Relaxed structures: MgCd4SSe4

Films of MgCd4SSe4 with (100) faces were cut to different thicknesses. Each has the bulk's composition, and bare surfaces. Indices refer to the conventional cell of the ordered crystal (Imm2). On the tetragonal axes of the simpler crystal in which Mg and Cd aren't told apart, (100) is of the type {100}. The in-plane lattice was held at the bulk's, and all atoms relaxed.

The (100) surface of MgCd4SSe4 (Imm2), 4.3 Å film, relaxed in PBEsol (VASP):
20
Lattice="4.2604 0 0 0 29.8145 0 0 0 15.1284" pbc="T T F"
Se 0 7.645 6.047
Se 0 13.702 6.129
Se 0 1.73 6.241
Se 0 19.693 6.25
S 0 25.47 6.794
Mg 2.13 8.642 6.949
Cd 2.13 2.816 7.229
Cd 2.13 14.725 7.177
Cd 2.13 20.705 7.315
Cd 2.13 26.491 7.549
Cd 0 11.584 7.58
Cd 0 5.798 7.814
Cd 0 17.724 7.9
Cd 0 29.632 7.952
Mg 0 23.55 8.179
S 2.13 10.562 8.335
Se 2.13 4.785 8.878
Se 2.13 16.637 8.887
Se 2.13 28.61 8.999
Se 2.13 22.552 9.081

The (100) surface of MgCd4SSe4 (Imm2), 6.4 Å film, relaxed in PBEsol (VASP):
30
Lattice="4.2604 0 0 0 29.8145 0 0 0 17.2568" pbc="T T F"
Se 0 1.558 6.3
Se 0 7.686 6.303
Se 0 13.224 6.289
Se 0 19.338 6.299
S 0 25.321 6.52
Cd 2.13 2.861 6.914
Mg 2.13 8.873 6.874
Cd 2.13 14.521 6.91
Cd 2.13 20.636 6.915
Cd 2.13 26.494 6.961
Cd 0 0.304 8.628
Se 2.13 4.822 8.628
Cd 0 6.433 8.628
S 2.13 10.537 8.628
Cd 0 11.979 8.628
Se 2.13 16.477 8.628
Cd 0 18.089 8.628
Se 2.13 22.599 8.628
Mg 0 24.085 8.628
Se 2.13 28.509 8.628
Cd 2.13 2.861 10.343
Cd 2.13 14.521 10.347
Cd 2.13 20.636 10.342
Cd 2.13 26.494 10.296
Mg 2.13 8.873 10.383
S 0 25.321 10.737
Se 0 1.558 10.957
Se 0 7.686 10.953
Se 0 13.224 10.968
Se 0 19.338 10.958

The (100) surface of MgCd4SSe4 (Imm2), 8.5 Å film, relaxed in PBEsol (VASP):
40
Lattice="4.2604 0 0 0 29.8145 0 0 0 19.3852" pbc="T T F"
Se 0 1.547 6.148
Se 0 19.414 6.25
Se 0 7.754 6.319
Se 0 13.265 6.365
S 0 25.278 6.401
Cd 2.13 2.739 6.974
Cd 2.13 20.628 7.045
Cd 2.13 26.391 6.955
Mg 2.13 8.813 7.141
Cd 2.13 14.492 7.15
Cd 0 0.116 8.323
Cd 0 6.201 8.399
Cd 0 18.028 8.452
Mg 0 24.027 8.466
Cd 0 11.911 8.597
Se 2.13 28.391 8.607
Se 2.13 4.658 8.704
Se 2.13 22.593 8.719
Se 2.13 16.489 8.793
S 2.13 10.504 8.858
S 0 25.412 10.527
Se 0 1.582 10.592
Se 0 7.686 10.666
Se 0 19.565 10.681
Se 0 13.484 10.778
Cd 2.13 26.818 10.788
Cd 2.13 3.12 10.933
Mg 2.13 9.12 10.919
Cd 2.13 21.108 10.986
Cd 2.13 15.023 11.062
Mg 0 23.72 12.244
Cd 0 29.399 12.235
Cd 0 5.721 12.34
Cd 0 11.484 12.43
Cd 0 17.647 12.411
S 2.13 10.371 12.984
Se 2.13 28.172 13.02
Se 2.13 4.506 13.136
Se 2.13 22.661 13.067
Se 2.13 16.454 13.237
